Magnetic moments of CoNi2Zr4P8 (P-4m2)

The starting structure is that of Zr4Ni3As8 (P-4m2), with the Ni on one of its sites replaced by Co, and As replaced by P.

VASP relaxed the atoms and the lattice in PBE, with PBE PAW potentials (P, Co, Ni_pv, Zr_sv), a 520 eV cutoff, Gaussian smearing of 0.1 eV and 7×7×2 k-points along the computed cell's own vectors. The spins are collinear and spin–orbit coupling is left out, so no moment has an orbital part. An atom's moment is the part within a sphere round it, so the atoms' moments needn't add up to the cell's. In a test, such moments on V to Ni lay typically 0.2 to 0.4 μB from measured ordered moments.

Computing times, on virtual CPUs of a shared Intel Xeon server
Method | k-points | Work | Runs | Total CPU time
PBE (VASP) | 7×7×2 | 1 cell of 15 atoms, relaxed | 2 | 24 min
A total includes any relaxation, mostly from another method's geometry, and further runs for band edges, spin states, other properties or references, whose cells and meshes can differ.

The PBE formation energy is against the pure elements, each relaxed by the same method, and has no fitted corrections. In a test on known compounds, such values lay typically 0.05 eV per atom from measured enthalpies, and over 0.18 in one case of ten. It doesn't show whether the crystal is stable against other compounds.

The crystal is tetragonal, P-4m2 (No. 115), with a = 3.595 Å, c = 17.637 Å. These and the sites are of the conventional cell, and the computed one has 15 atoms.

Element | Site | Position | Spin moment in PBE (μB)
P | 2g | 0, 1/2, 0.0714 | 0.00
P | 2g | 1/2, 0, 0.4219 | 0.02
P | 2f | 1/2, 1/2, 0.2457 | 0.00
P | 2e | 0, 0, 0.2460 | 0.00
Co | 1d | 0, 0, 1/2 | 0.70
Ni | 1c | 1/2, 1/2, 1/2 | 0.29
Ni | 1a | 0, 0, 0 | 0.00
Zr | 2g | 1/2, 0, 0.1284 | 0.00
Zr | 2g | 0, 1/2, 0.3629 | 0.01

Net spin moment of the 15-atom cell: PBE gives 1.03 μB
Formation energy: PBE gives −0.978 eV/atom
Volume: PBE gives 15.20 Å³ per atom

In PBE the state given has parallel spins, and no gap or one of under 0.1 eV. Its spins started with sizes of 2.5 μB on Co and 1.5 μB on Ni. The crystal was relaxed from a start with parallel spins. No other order was tried, so the true one is left open. The relaxation kept the symmetry of the atoms and their starting spins. Any distortions of under 0.02 Å were then averaged out.